Relaxed structures: RbK2ReO4

In RbK2ReO4, a fraction x of the K atoms was replaced by Na. Every composition used one cell of 8 atoms with 2 of these sites, and the atoms and the lattice relaxed.

RbK2ReO4 (I-4), relaxed in LDA (VASP):
{"group": "I-4", "cell": {"a": 6.189, "c": 7.487}, "sites": [["K", "2b", 0, 0, 0.5], ["K", "2d", 0, 0.5, 0.75], ["O", "8g", 0.1936, 0.7146, 0.2989], ["Rb", "2a", 0, 0, 0], ["Re", "2c", 0, 0.5, 0.25]]}

RbK2ReO4 (I-4), relaxed in SCAN+rVV10 (VASP):
{"group": "I-4", "cell": {"a": 6.28, "c": 7.599}, "sites": [["K", "2b", 0, 0, 0.5], ["K", "2d", 0, 0.5, 0.75], ["O", "8g", 0.1915, 0.7113, 0.2976], ["Rb", "2a", 0, 0, 0], ["Re", "2c", 0, 0.5, 0.25]]}

RbK2ReO4 (I-4), relaxed in revPBE0 (VASP):
{"group": "I-4", "cell": {"a": 6.344, "c": 8.281}, "sites": [["K", "2b", 0, 0, 0.5], ["K", "2d", 0, 0.5, 0.75], ["O", "8g", 0.1854, 0.7077, 0.3053], ["Rb", "2a", 0, 0, 0], ["Re", "2c", 0, 0.5, 0.25]]}

RbKNaReO4 (I-4), relaxed in LDA (VASP):
{"group": "I-4", "cell": {"a": 6.037, "c": 7.345}, "sites": [["K", "2d", 0, 0.5, 0.75], ["Na", "2b", 0, 0, 0.5], ["O", "8g", 0.1617, 0.7422, 0.3157], ["Rb", "2a", 0, 0, 0], ["Re", "2c", 0, 0.5, 0.25]]}

RbKNaReO4 (I-4), relaxed in r2SCAN (VASP):
{"group": "I-4", "cell": {"a": 6.147, "c": 7.557}, "sites": [["K", "2d", 0, 0.5, 0.75], ["Na", "2b", 0, 0, 0.5], ["O", "8g", 0.1558, 0.7402, 0.3161], ["Rb", "2a", 0, 0, 0], ["Re", "2c", 0, 0.5, 0.25]]}

RbKNaReO4 (I-4), relaxed in SCAN+rVV10 (VASP):
{"group": "I-4", "cell": {"a": 6.112, "c": 7.443}, "sites": [["K", "2d", 0, 0.5, 0.75], ["Na", "2b", 0, 0, 0.5], ["O", "8g", 0.1572, 0.7404, 0.3169], ["Rb", "2a", 0, 0, 0], ["Re", "2c", 0, 0.5, 0.25]]}

RbKNaReO4 (I-4), relaxed in revPBE0 (VASP):
{"group": "I-4", "cell": {"a": 6.216, "c": 7.847}, "sites": [["K", "2d", 0, 0.5, 0.75], ["Na", "2b", 0, 0, 0.5], ["O", "8g", 0.1515, 0.7367, 0.3169], ["Rb", "2a", 0, 0, 0], ["Re", "2c", 0, 0.5, 0.25]]}

RbNa2ReO4 (I-4), relaxed in LDA (VASP):
{"group": "I-4", "cell": {"a": 5.686, "c": 7.77}, "sites": [["Na", "2b", 0, 0, 0.5], ["Na", "2d", 0, 0.5, 0.75], ["O", "8g", 0.1799, 0.7545, 0.3061], ["Rb", "2a", 0, 0, 0], ["Re", "2c", 0, 0.5, 0.25]]}

RbNa2ReO4 (I-4), relaxed in r2SCAN (VASP):
{"group": "I-4", "cell": {"a": 5.751, "c": 8.057}, "sites": [["Na", "2b", 0, 0, 0.5], ["Na", "2d", 0, 0.5, 0.75], ["O", "8g", 0.1761, 0.7531, 0.3067], ["Rb", "2a", 0, 0, 0], ["Re", "2c", 0, 0.5, 0.25]]}

RbNa2ReO4 (I-4), relaxed in SCAN+rVV10 (VASP):
{"group": "I-4", "cell": {"a": 5.724, "c": 7.916}, "sites": [["Na", "2b", 0, 0, 0.5], ["Na", "2d", 0, 0.5, 0.75], ["O", "8g", 0.1772, 0.7536, 0.3065], ["Rb", "2a", 0, 0, 0], ["Re", "2c", 0, 0.5, 0.25]]}

RbNa2ReO4 (I-4), relaxed in revPBE0 (VASP):
{"group": "I-4", "cell": {"a": 5.809, "c": 8.365}, "sites": [["Na", "2b", 0, 0, 0.5], ["Na", "2d", 0, 0.5, 0.75], ["O", "8g", 0.1728, 0.7478, 0.3097], ["Rb", "2a", 0, 0, 0], ["Re", "2c", 0, 0.5, 0.25]]}
